Relaxed structures: WB

A uniaxial stress strained WB along [001]. Positive strain is tensile. The atoms and the rest of the lattice relaxed, so that the only stress is the imposed one.

WB (Cmcm), relaxed in TM (VASP):
{"group": "Cmcm", "cell": {"a": 3.161, "b": 8.46, "c": 3.089}, "sites": [["B", "4c", 0, 0.4386, 0.75], ["W", "4c", 0, 0.1445, 0.75]]}

WB (Cmcm), relaxed in optB88-vdW (SIESTA):
{"group": "Cmcm", "cell": {"a": 3.189, "b": 8.549, "c": 3.111}, "sites": [["B", "4c", 0, 0.4383, 0.75], ["W", "4c", 0, 0.1449, 0.75]]}

WB (Cmcm), -0.5% uniaxial strain along [001], relaxed in r2SCAN (our DFT code):
{"group": "Cmcm", "cell": {"a": 3.166, "b": 8.474, "c": 3.079}, "sites": [["B", "4c", 0, 0.4389, 0.75], ["W", "4c", 0, 0.1447, 0.75]]}

WB (Cmcm), -0.5% uniaxial strain along [001], relaxed in PBEsol (our DFT code):
{"group": "Cmcm", "cell": {"a": 3.158, "b": 8.463, "c": 3.066}, "sites": [["B", "4c", 0, 0.4388, 0.75], ["W", "4c", 0, 0.1447, 0.75]]}

WB (Cmcm), -0.5% uniaxial strain along [001], relaxed in r2SCAN+SOC (our DFT code):
{"group": "Cmcm", "cell": {"a": 3.167, "b": 8.473, "c": 3.075}, "sites": [["B", "4c", 0, 0.4388, 0.75], ["W", "4c", 0, 0.1444, 0.75]]}

WB (Cmcm), -0.5% uniaxial strain along [001], relaxed in TM (VASP):
{"group": "Cmcm", "cell": {"a": 3.165, "b": 8.476, "c": 3.073}, "sites": [["B", "4c", 0, 0.4388, 0.75], ["W", "4c", 0, 0.1445, 0.75]]}

WB (Cmcm), -0.5% uniaxial strain along [001], relaxed in HSE06 (our DFT code):
{"group": "Cmcm", "cell": {"a": 3.156, "b": 8.434, "c": 3.081}, "sites": [["B", "4c", 0, 0.4388, 0.75], ["W", "4c", 0, 0.1448, 0.75]]}

WB (Cmcm), +0.5% uniaxial strain along [001], relaxed in r2SCAN (our DFT code):
{"group": "Cmcm", "cell": {"a": 3.159, "b": 8.443, "c": 3.11}, "sites": [["B", "4c", 0, 0.4386, 0.75], ["W", "4c", 0, 0.1446, 0.75]]}

WB (Cmcm), +0.5% uniaxial strain along [001], relaxed in PBEsol (our DFT code):
{"group": "Cmcm", "cell": {"a": 3.15, "b": 8.432, "c": 3.097}, "sites": [["B", "4c", 0, 0.4385, 0.75], ["W", "4c", 0, 0.1448, 0.75]]}

WB (Cmcm), +0.5% uniaxial strain along [001], relaxed in r2SCAN+SOC (our DFT code):
{"group": "Cmcm", "cell": {"a": 3.161, "b": 8.439, "c": 3.106}, "sites": [["B", "4c", 0, 0.4385, 0.75], ["W", "4c", 0, 0.1444, 0.75]]}

WB (Cmcm), +0.5% uniaxial strain along [001], relaxed in TM (VASP):
{"group": "Cmcm", "cell": {"a": 3.157, "b": 8.444, "c": 3.104}, "sites": [["B", "4c", 0, 0.4385, 0.75], ["W", "4c", 0, 0.1445, 0.75]]}

WB (Cmcm), +0.5% uniaxial strain along [001], relaxed in HSE06 (our DFT code):
{"group": "Cmcm", "cell": {"a": 3.151, "b": 8.401, "c": 3.112}, "sites": [["B", "4c", 0, 0.4384, 0.75], ["W", "4c", 0, 0.1447, 0.75]]}

WB (Cmcm), +1% uniaxial strain along [001], relaxed in r2SCAN (our DFT code):
{"group": "Cmcm", "cell": {"a": 3.155, "b": 8.429, "c": 3.125}, "sites": [["B", "4c", 0, 0.4384, 0.75], ["W", "4c", 0, 0.1446, 0.75]]}

WB (Cmcm), +1% uniaxial strain along [001], relaxed in PBEsol (our DFT code):
{"group": "Cmcm", "cell": {"a": 3.147, "b": 8.417, "c": 3.112}, "sites": [["B", "4c", 0, 0.4384, 0.75], ["W", "4c", 0, 0.1447, 0.75]]}

WB (Cmcm), +1% uniaxial strain along [001], relaxed in r2SCAN+SOC (our DFT code):
{"group": "Cmcm", "cell": {"a": 3.157, "b": 8.424, "c": 3.121}, "sites": [["B", "4c", 0, 0.4383, 0.75], ["W", "4c", 0, 0.1444, 0.75]]}

WB (Cmcm), +1% uniaxial strain along [001], relaxed in TM (VASP):
{"group": "Cmcm", "cell": {"a": 3.153, "b": 8.43, "c": 3.12}, "sites": [["B", "4c", 0, 0.4383, 0.75], ["W", "4c", 0, 0.1445, 0.75]]}

WB (Cmcm), +1% uniaxial strain along [001], relaxed in HSE06 (our DFT code):
{"group": "Cmcm", "cell": {"a": 3.148, "b": 8.386, "c": 3.127}, "sites": [["B", "4c", 0, 0.4382, 0.75], ["W", "4c", 0, 0.1446, 0.75]]}

WB (Cmcm), +1% uniaxial strain along [001], relaxed in optB88-vdW (SIESTA):
{"group": "Cmcm", "cell": {"a": 3.182, "b": 8.517, "c": 3.142}, "sites": [["B", "4c", 0, 0.4379, 0.75], ["W", "4c", 0, 0.1448, 0.75]]}

WB (Cmcm), +1% uniaxial strain along [001], other dimensions held, relaxed in r2SCAN (our DFT code):
{"group": "Cmcm", "cell": {"a": 3.162, "b": 8.458, "c": 3.125}, "sites": [["B", "4c", 0, 0.4385, 0.75], ["W", "4c", 0, 0.1445, 0.75]]}

WB (Cmcm), +1% uniaxial strain along [001], other dimensions held, relaxed in PBEsol (our DFT code):
{"group": "Cmcm", "cell": {"a": 3.154, "b": 8.447, "c": 3.112}, "sites": [["B", "4c", 0, 0.4385, 0.75], ["W", "4c", 0, 0.1447, 0.75]]}

WB (Cmcm), +1% uniaxial strain along [001], other dimensions held, relaxed in r2SCAN+SOC (our DFT code):
{"group": "Cmcm", "cell": {"a": 3.164, "b": 8.456, "c": 3.121}, "sites": [["B", "4c", 0, 0.4385, 0.75], ["W", "4c", 0, 0.1444, 0.75]]}

WB (Cmcm), +1% uniaxial strain along [001], other dimensions held, relaxed in TM (VASP):
{"group": "Cmcm", "cell": {"a": 3.161, "b": 8.46, "c": 3.12}, "sites": [["B", "4c", 0, 0.4384, 0.75], ["W", "4c", 0, 0.1444, 0.75]]}

WB (Cmcm), +1% uniaxial strain along [001], other dimensions held, relaxed in HSE06 (our DFT code):
{"group": "Cmcm", "cell": {"a": 3.154, "b": 8.416, "c": 3.127}, "sites": [["B", "4c", 0, 0.4383, 0.75], ["W", "4c", 0, 0.1445, 0.75]]}
